Computed properties of BaPBr (Cc)

BaPBr was built from BaAsBr (Cc; itself made from BaSe2 by substitution) by replacing As by P.

The geometry is from PBEsol (GPAW, 350 eV cutoff) under symmetry constraints. Single-point runs followed with r2SCAN (VASP). Values from the machine-learned potential SevenNet-l3i5 follow a separate relaxation.

Computing times, on virtual CPUs of a shared server
Method | k-points | One run
PBEsol (GPAW) | 6×6×3 | 50 s on 2 CPUs
r2SCAN (VASP) | 6×6×3 | not given
SevenNet-l3i5 | n/a | under 1 s on 1 CPU
One run is the wall time to compute the 6-atom cell from scratch, at fixed geometry with those k-points, plus any analysis of its bands, orbitals and charges, which differs between methods.

The formation energy's elemental references include the Br2 molecule and orthorhombic P.

Monoclinic, Cc (No. 9), with a = 9.493 Å, b = 4.822 Å, c = 9.299 Å, β = 117.0°
P 4a (0.150, 0.379, 0.025)
Br 4a (0.347, 0.126, 0.973)
Ba 4a (0.003, 0.122, 0.252)

Ba has 4 Br at 3.20 to 3.37 and 4 P at 3.26 to 3.31 Å.

Band gap (eV): PBEsol gives 0.26, r2SCAN gives 0.54
Formation energy (eV/atom): PBEsol gives −0.966, SevenNet-l3i5 gives −0.977
Volume per atom (Å³): PBEsol gives 31.60, SevenNet-l3i5 gives 34.02
Bulk modulus (GPa): SevenNet-l3i5 gives 28

At 0 K, SevenNet-l3i5 finds a vibration that is very soft or unstable.